AlB3N2As2 (R3m)

This crystal was modelled from GaB3N2As2 (R3m; itself made from BN by substitution) by replacing Ga by Al.

We optimised the atoms and lattice with plane-wave PBEsol in VASP, keeping the symmetry. For comparison we relaxed it with the machine-learned potential PET-OMat-S.

Computing times, on virtual CPUs of a shared server
Method | k-points | One run
PBEsol (VASP) | 13×13×13 | 4 min on 2 CPUs
LAK (VASP) | 13×13×13 | 15 min on 2 CPUs
PET-OMat-S | n/a | under 1 s on 1 CPU
One run is the wall time to compute the 8-atom cell from scratch, at fixed geometry with those k-points, plus any analysis of its bands, orbitals and charges, which differs between methods.

A machine-learned potential finds that this structure, once disturbed, distorts and gains at least 163 meV per atom. The density of states is a broadened average over interpolated bands, and can be 20% or more from the value at the Fermi level itself.

The crystal is trigonal (R3m). Its primitive cell in extended XYZ format, in Å:
8
Lattice="1.574 2.7263 0 -1.574 2.7263 0 0 -1.8175 10.2074" pbc="T T T"
B 0 0 0.013
B 0 0 7.411
B 0 3.635 2.886
N 0 1.818 6.947
N 0 3.635 4.457
Al 0 1.818 5.047
As 0 0 9.462
As 0 0 2.055

Property | Method and value
Formation energy (eV/atom) | PBEsol gives −0.263, PET-OMat-S gives −0.217
Volume per atom (Å³) | PBEsol gives 10.95, PET-OMat-S gives 11.20
Density of states at E_F (states/eV per atom) | PBEsol gives 0.04

It has no band gap in PBEsol, and the states at the Fermi level are mainly B p and As p.

At 0 K, PET-OMat-S finds it unstable against strain.